Relaxed structures: In2Ga4P3Sb3

One point defect at a time was put into In2Ga4P3Sb3: Ga-on-P antisite (next to 3 Ga and 1 In); Sb-on-In antisite (next to 3 P and 1 Sb). The perfect cell has 48 atoms. Its lattice was held, and the atoms relaxed.

In2Ga4P3Sb3 (P3m1), relaxed in r2SCAN+D3(BJ)+SOC:
{"group": "P3m1", "cell": {"a": 4.176, "c": 20.605}, "sites": [["Ga", "1a", 0, 0, 0.3327], ["Ga", "1a", 0, 0, 0.8441], ["Ga", "1b", "1/3", "2/3", 0.9895], ["Ga", "1c", "2/3", "1/3", 0.6706], ["In", "1b", "1/3", "2/3", 0.4879], ["In", "1c", "2/3", "1/3", 0.1786], ["P", "1a", 0, 0, 0.4471], ["P", "1a", 0, 0, 0.9583], ["P", "1c", "2/3", "1/3", 0.3012], ["Sb", "1b", "1/3", "2/3", 0.1177], ["Sb", "1b", "1/3", "2/3", 0.6245], ["Sb", "1c", "2/3", "1/3", 0.7979]]}

A neutral Ga-on-P antisite (next to 3 Ga and 1 In) in In2Ga4P3Sb3 (P3m1), 48-atom cell, relaxed in r2SCAN:
{"group": "P3m1", "cell": {"a": 8.398, "c": 20.709}, "sites": [["Ga", "1a", 0, 0, 0.3298], ["Ga", "1a", 0, 0, 0.6957], ["Ga", "1b", "1/3", "2/3", 0.0108], ["Ga", "1c", "2/3", "1/3", 0.1575], ["Ga", "1c", "2/3", "1/3", 0.6668], ["Ga", "3d", 0.1659, 0.3317, 0.6665], ["Ga", "3d", 0.1668, 0.3337, 0.1562], ["Ga", "3d", 0.3365, 0.1683, 0.0124], ["Ga", "3d", 0.5007, 0.0015, 0.3294], ["In", "1a", 0, 0, 0.8178], ["In", "1b", "1/3", "2/3", 0.5082], ["In", "3d", 0.3313, 0.1657, 0.5137], ["In", "3d", 0.5011, 0.0022, 0.8192], ["P", "1c", "2/3", "1/3", 0.0448], ["P", "1c", "2/3", "1/3", 0.5525], ["P", "3d", 0.0007, 0.5003, 0.6977], ["P", "3d", 0.1666, 0.3333, 0.0424], ["P", "3d", 0.1695, 0.339, 0.5515], ["Sb", "1a", 0, 0, 0.2026], ["Sb", "1b", "1/3", "2/3", 0.373], ["Sb", "1b", "1/3", "2/3", 0.8818], ["Sb", "3d", 0.0001, 0.5, 0.2028], ["Sb", "3d", 0.3328, 0.1664, 0.8849], ["Sb", "3d", 0.3334, 0.1667, 0.3763]]}

A neutral Ga-on-P antisite (next to 3 Ga and 1 In) in In2Ga4P3Sb3 (P3m1), 48-atom cell, relaxed in PBEsol:
{"group": "P3m1", "cell": {"a": 8.361, "c": 20.628}, "sites": [["Ga", "1a", 0, 0, 0.3301], ["Ga", "1a", 0, 0, 0.6923], ["Ga", "1b", "1/3", "2/3", 0.0108], ["Ga", "1c", "2/3", "1/3", 0.1569], ["Ga", "1c", "2/3", "1/3", 0.6673], ["Ga", "3d", 0.1664, 0.3329, 0.6675], ["Ga", "3d", 0.1669, 0.3337, 0.156], ["Ga", "3d", 0.3363, 0.1681, 0.0123], ["Ga", "3d", 0.5011, 0.0023, 0.3296], ["In", "1a", 0, 0, 0.8148], ["In", "1b", "1/3", "2/3", 0.5077], ["In", "3d", 0.3307, 0.1654, 0.5146], ["In", "3d", 0.5016, 0.0032, 0.819], ["P", "1c", "2/3", "1/3", 0.0441], ["P", "1c", "2/3", "1/3", 0.5527], ["P", "3d", 0.0008, 0.5004, 0.6975], ["P", "3d", 0.1666, 0.3331, 0.042], ["P", "3d", 0.1701, 0.3401, 0.552], ["Sb", "1a", 0, 0, 0.2029], ["Sb", "1b", "1/3", "2/3", 0.3728], ["Sb", "1b", "1/3", "2/3", 0.8817], ["Sb", "3d", 0.3301, 0.165, 0.8846], ["Sb", "3d", 0.3332, 0.1666, 0.3772], ["Sb", "3d", 0.5001, 0.0003, 0.2029]]}

A neutral Sb-on-In antisite (next to 3 P and 1 Sb) in In2Ga4P3Sb3 (P3m1), 48-atom cell, relaxed in r2SCAN:
{"group": "P3m1", "cell": {"a": 8.398, "c": 20.709}, "sites": [["Ga", "1a", 0, 0, 0.0102], ["Ga", "1b", "1/3", "2/3", 0.1535], ["Ga", "1b", "1/3", "2/3", 0.6683], ["Ga", "1c", "2/3", "1/3", 0.3288], ["Ga", "3d", 0, 0.5, 0.01], ["Ga", "3d", 0.1684, 0.3368, 0.327], ["Ga", "3d", 0.3336, 0.1668, 0.1554], ["Ga", "3d", 0.3356, 0.1678, 0.67], ["In", "1c", "2/3", "1/3", 0.8242], ["In", "3d", 0.002, 0.501, 0.5114], ["In", "3d", 0.1667, 0.3334, 0.8226], ["P", "1b", "1/3", "2/3", 0.0403], ["P", "1b", "1/3", "2/3", 0.5536], ["P", "1c", "2/3", "1/3", 0.7022], ["P", "3d", 0.1667, 0.3335, 0.6999], ["P", "3d", 0.3337, 0.1668, 0.0415], ["P", "3d", 0.3463, 0.1731, 0.5558], ["Sb", "1a", 0, 0, 0.3681], ["Sb", "1a", 0, 0, 0.5136], ["Sb", "1a", 0, 0, 0.8823], ["Sb", "1c", "2/3", "1/3", 0.2016], ["Sb", "3d", 0, 0.5, 0.3748], ["Sb", "3d", 0.0007, 0.5003, 0.8826], ["Sb", "3d", 0.1676, 0.3352, 0.2001]]}

A neutral Sb-on-In antisite (next to 3 P and 1 Sb) in In2Ga4P3Sb3 (P3m1), 48-atom cell, relaxed in PBEsol:
{"group": "P3m1", "cell": {"a": 8.361, "c": 20.628}, "sites": [["Ga", "1a", 0, 0, 0.0108], ["Ga", "1b", "1/3", "2/3", 0.1546], ["Ga", "1b", "1/3", "2/3", 0.6686], ["Ga", "1c", "2/3", "1/3", 0.3286], ["Ga", "3d", 0.0002, 0.5001, 0.0107], ["Ga", "3d", 0.1679, 0.3358, 0.3279], ["Ga", "3d", 0.3335, 0.1667, 0.1552], ["Ga", "3d", 0.3346, 0.1673, 0.6695], ["In", "1c", "2/3", "1/3", 0.8229], ["In", "3d", 0.003, 0.5015, 0.5109], ["In", "3d", 0.1666, 0.3332, 0.8215], ["P", "1b", "1/3", "2/3", 0.0409], ["P", "1b", "1/3", "2/3", 0.5536], ["P", "1c", "2/3", "1/3", 0.7009], ["P", "3d", 0.1664, 0.3328, 0.699], ["P", "3d", 0.3335, 0.1667, 0.0412], ["P", "3d", 0.347, 0.1735, 0.5548], ["Sb", "1a", 0, 0, 0.3719], ["Sb", "1a", 0, 0, 0.5162], ["Sb", "1a", 0, 0, 0.8825], ["Sb", "1c", "2/3", "1/3", 0.2014], ["Sb", "3d", 0.0008, 0.5004, 0.8827], ["Sb", "3d", 0.1669, 0.3338, 0.2009], ["Sb", "3d", 0.5001, 0.0003, 0.3748]]}

A neutral Sb-on-In antisite (next to 3 P and 1 Sb) in In2Ga4P3Sb3 (P3m1), 48-atom cell, relaxed in r2SCAN+D3(BJ)+SOC:
{"group": "P3m1", "cell": {"a": 8.352, "c": 20.605}, "sites": [["Ga", "1a", 0, 0, 0.3287], ["Ga", "1b", "1/3", "2/3", 0.0103], ["Ga", "1c", "2/3", "1/3", 0.1534], ["Ga", "1c", "2/3", "1/3", 0.6684], ["Ga", "3d", 0.1656, 0.3311, 0.6701], ["Ga", "3d", 0.1665, 0.3331, 0.1553], ["Ga", "3d", 0.3333, 0.1667, 0.0101], ["Ga", "3d", 0.5018, 0.0036, 0.3271], ["In", "1a", 0, 0, 0.8242], ["In", "3d", 0, 0.5, 0.8224], ["In", "3d", 0.3356, 0.1678, 0.5113], ["P", "1a", 0, 0, 0.7021], ["P", "1c", "2/3", "1/3", 0.0401], ["P", "1c", "2/3", "1/3", 0.5536], ["P", "3d", 0.16, 0.32, 0.5557], ["P", "3d", 0.1665, 0.333, 0.0413], ["P", "3d", 0.5, 0.0001, 0.6997], ["Sb", "1a", 0, 0, 0.2016], ["Sb", "1b", "1/3", "2/3", 0.3685], ["Sb", "1b", "1/3", "2/3", 0.5137], ["Sb", "1b", "1/3", "2/3", 0.8825], ["Sb", "3d", 0.3332, 0.1666, 0.3749], ["Sb", "3d", 0.3343, 0.1671, 0.8827], ["Sb", "3d", 0.5009, 0.0017, 0.2003]]}
